Crystal record: Tm9Mn4C (Cmcm)

The starting structure is that of Hf9Re4B (P63/mmc), with Hf replaced by Tm, Re replaced by Mn, and B replaced by C.

Method
VASP relaxed the atoms and the lattice in PBE, with PBE PAW potentials (C, Mn_pv, Tm_3), a 520 eV cutoff, Gaussian smearing of 0.1 eV and 4×4×3 k-points along the computed cell's own vectors. The spins are collinear and spin–orbit coupling is left out, so no moment has an orbital part. An atom's moment is the part within a sphere round it, so the atoms' moments needn't add up to the cell's. In a test, such moments on V to Ni lay typically 0.2 to 0.4 μB from measured ordered moments. In a test, a search of spin orders like the one below ended with antiparallel spins for three in four known antiferromagnets, and with parallel ones for seven in eight ferromagnets.

Computing times, on virtual CPUs of a shared server
Method | k-points | Work | Runs | Total CPU time
PBE (VASP) | 4×4×3 | 1 cell of 28 atoms, relaxed | 9 | 18 h
A total includes any relaxation, mostly from another method's geometry, and further runs for band edges, spin states, other properties or references, whose cells and meshes can differ.

The 4f electrons of Tm are frozen in the core, as in Tm³⁺, so no computed moment includes theirs. By Hund's rules the free ion has 7 μB, from spin and orbit together, and a crystal's field can lower that. The PBE formation energy is against the pure elements, each relaxed by the same method, and has no fitted corrections. In a test on known compounds, such values lay typically 0.05 eV per atom from measured enthalpies, and over 0.18 in one case of ten.

Structure
The crystal is orthorhombic, Cmcm (No. 63), with a = 8.929 Å, b = 15.225 Å, c = 9.029 Å. These and the sites are of the conventional cell, and the computed one has 28 atoms.

Element | Site | Position | Spin moment in PBE, without the 4f electrons of Tm (μB)
C | 4c | 0, 0.6692, 1/4 | 0.00
Mn | 8g | 0.1500, 0.0378, 3/4 | 2.99
Mn | 4c | 0, 0.0972, 1/4 | −2.57
Mn | 4a | 0, 0, 0 | −3.04
Tm | 16h | 0.3117, 0.1035, 0.0643 | −0.03
Tm | 8f | 0, 0.2001, 0.5639 | 0.02
Tm | 8g | 0.1804, 0.2687, 1/4 | 0.04
Tm | 4c | 0, 0.4540, 1/4 | −0.21

Results
Net spin moment of the 28-atom cell, without the 4f electrons of Tm: PBE gives 0.42 μB
Formation energy: PBE gives 0.053 eV/atom
Volume: PBE gives 21.92 Å³ per atom

In PBE the state given has antiparallel spins that don't cancel, and no gap or one of under 0.1 eV. Its spins started with sizes of 4 μB on Mn. The crystal was first relaxed from a start with parallel spins, and two other patterns of signs were then tried at that geometry. The lower lay 48 meV per atom of Mn below the first state, so it was relaxed in its turn and is the one given. The first had parallel spins, with a net moment of 14.13 μB for this cell. An order that wasn't tried may lie lower. The relaxation kept the symmetry of the atoms and their starting spins. Any distortions of under 0.02 Å were then averaged out. The crystal started in the space group P63/mmc and ended in Cmcm. That change may belong to this one state at 0 K, and need not be seen in a sample.

As the formation energy is positive, the crystal is unstable against its elements in this method.